Relaxed structures: InGa2AlO6

In InGa2AlO6, every In atom was replaced by Sc or Gd. Each began in the structure of InGa2AlO6, and the atoms and the lattice relaxed within its symmetry.

GdGa2AlO6 (Cm), held on the lattice of InGa2AlO6, spin-polarized, relaxed in PBE (VASP):
{"group": "Cm", "cell": {"a": 12.597, "b": 3.13, "c": 5.985, "beta": 103.27}, "sites": [["Al", "2a", 0.1508, 0.5, 0.3108], ["Ga", "2a", 0.1149, 0, 0.8121], ["Ga", "2a", 0.4091, 0.5, 0.2023], ["Gd", "2a", 0.354, 0, 0.677], ["O", "2a", 0.0314, 0.5, 0.7641], ["O", "2a", 0.1517, 0, 0.1279], ["O", "2a", 0.1635, 0, 0.5382], ["O", "2a", 0.3121, 0.5, 0.3961], ["O", "2a", 0.3198, 0.5, 0.9125], ["O", "2a", 0.4927, 0, 0.2592]]}
